Relaxed structures: Be3Cu

Biaxial strain was applied to Be3Cu in the (010) plane. Positive strain is tensile. The atoms and the rest of the lattice relaxed, so that the only stress is the imposed one.

Be3Cu (C2/m), -1% biaxial strain in the (010) plane, relaxed in LDA (VASP):
{"group": "C2/m", "cell": {"a": 7.774, "b": 2.694, "c": 7.037, "beta": 115.22}, "sites": [["Be", "4i", 0.1154, 0.5, 0.6829], ["Be", "4i", 0.1243, 0, 0.4448], ["Be", "4i", 0.1264, 0, 0.9347], ["Cu", "4i", 0.1319, 0.5, 0.1954]]}

Be3Cu (C2/m), -2% biaxial strain in the (010) plane, relaxed in LDA (VASP):
{"group": "C2/m", "cell": {"a": 7.695, "b": 2.73, "c": 6.966, "beta": 115.22}, "sites": [["Be", "4i", 0.116, 0.5, 0.6831], ["Be", "4i", 0.1239, 0, 0.4442], ["Be", "4i", 0.1266, 0, 0.9349], ["Cu", "4i", 0.1316, 0.5, 0.1952]]}

Be3Cu (C2/m), -3% biaxial strain in the (010) plane, relaxed in LDA (VASP):
{"group": "C2/m", "cell": {"a": 7.617, "b": 2.786, "c": 6.895, "beta": 115.22}, "sites": [["Be", "4i", 0.1165, 0.5, 0.6827], ["Be", "4i", 0.1234, 0, 0.4435], ["Be", "4i", 0.1266, 0, 0.9348], ["Cu", "4i", 0.1314, 0.5, 0.1952]]}

Be3Cu (C2/m), -3% biaxial strain in the (010) plane, other dimensions held, relaxed in LDA (VASP):
{"group": "C2/m", "cell": {"a": 7.617, "b": 2.658, "c": 6.895, "beta": 115.22}, "sites": [["Be", "4i", 0.1146, 0.5, 0.6822], ["Be", "4i", 0.1244, 0, 0.4455], ["Be", "4i", 0.127, 0, 0.934], ["Cu", "4i", 0.1319, 0.5, 0.1952]]}
